Crystal record: Mg2Cd2ZnHgTe6 (C2)

Mg2Cd2ZnHgTe6 was modelled from MgCdHgTe3 (Imm2; itself made from HgTe by substitution) by replacing 50% of the Hg by Zn in an ordered pattern.

We optimised the atoms and lattice with plane-wave LDA in our DFT code, keeping the symmetry. We then ran the hybrid HSE06 (VASP) on the result. For comparison we relaxed it with the machine-learned potential PET-MAD-S 1.6.

Computing times, on virtual CPUs of a shared Intel Xeon (Granite Rapids) server
Method | k-points | One run
LDA (our DFT code) | 4×4×4 | 2.2 min on 2 CPUs
r2SCAN (our DFT code) | 4×4×4 | 2.9 min on 2 CPUs
HSE06 (VASP) | 2×2×2 | not given
PET-MAD-S 1.6 | n/a | under 1 s on 1 CPU
One run is the wall time to compute the 12-atom cell from scratch, at fixed geometry with those k-points, plus any analysis of its bands, orbitals and charges, which differs between methods.

Spin-orbit coupling is left out of the properties listed below, though the crystal holds Hg and Te.

The crystal is monoclinic (C2). Its primitive cell in POSCAR format:
Mg2Cd2ZnHgTe6
1.0
-4.474 4.4808 0
-4.4724 -4.4791 0
2.2362 2.2396 9.4829
Mg Cd Te Zn Hg
2 2 6 1 1
Direct
0 0.3344 0.6688
0.5 0.8362 0.6724
0.5 0.1638 0.3276
0 0.6661 0.3322
0.7462 0.501 0.5025
0.2538 0.0015 0.5025
0.7624 0.8395 0.1587
0.2376 0.3192 0.1587
0.7642 0.1571 0.8393
0.2358 0.6822 0.8393
0 0.0003 0.0006
0.5 0.4987 0.9975

At 0 K, LDA finds no imaginary vibration at the zone centre.

Property | Method and value
Band gap (eV) | LDA gives 0.90, HSE06 gives 1.89
Formation energy (eV/atom) | LDA gives −0.482, PET-MAD-S 1.6 gives −0.688
Volume per atom (Å³) | LDA gives 31.67, PET-MAD-S 1.6 gives 33.51
Bulk modulus (GPa) | LDA gives 45, PET-MAD-S 1.6 gives 39
Harmonic-mean electron mass (m_e) | LDA gives 0.082
Harmonic-mean hole mass (m_e) | LDA gives 0.19

In LDA the gap is direct in this ordered cell; the valence edge is mainly Te p.